Relaxed structures: InGa4N5

In InGa4N5, every N atom was replaced by P or As. Each began in the structure of InGa4N5, and the atoms and the lattice relaxed within its symmetry.

InGa4N5 (R3m), relaxed in HSE06:
{"group": "R3m", "cell": {"a": 3.245, "c": 39.993}, "sites": [["Ga", "3a", 0, 0, 0.1991], ["Ga", "3a", 0, 0, 0.4035], ["Ga", "3a", 0, 0, 0.5968], ["Ga", "3a", 0, 0, 0.8013], ["In", "3a", 0, 0, 0.0003], ["N", "3a", 0, 0, 0.0544], ["N", "3a", 0, 0, 0.2477], ["N", "3a", 0, 0, 0.4522], ["N", "3a", 0, 0, 0.6448], ["N", "3a", 0, 0, 0.8499]]}

InGa4As5 (R3m), relaxed in HSE06:
{"group": "R3m", "cell": {"a": 4.077, "c": 50.081}, "sites": [["As", "3a", 0, 0, 0.053], ["As", "3a", 0, 0, 0.2485], ["As", "3a", 0, 0, 0.4515], ["As", "3a", 0, 0, 0.6466], ["As", "3a", 0, 0, 0.85], ["Ga", "3a", 0, 0, 0.1993], ["Ga", "3a", 0, 0, 0.4023], ["Ga", "3a", 0, 0, 0.5977], ["Ga", "3a", 0, 0, 0.8008], ["In", "3a", 0, 0, 0.0004]]}
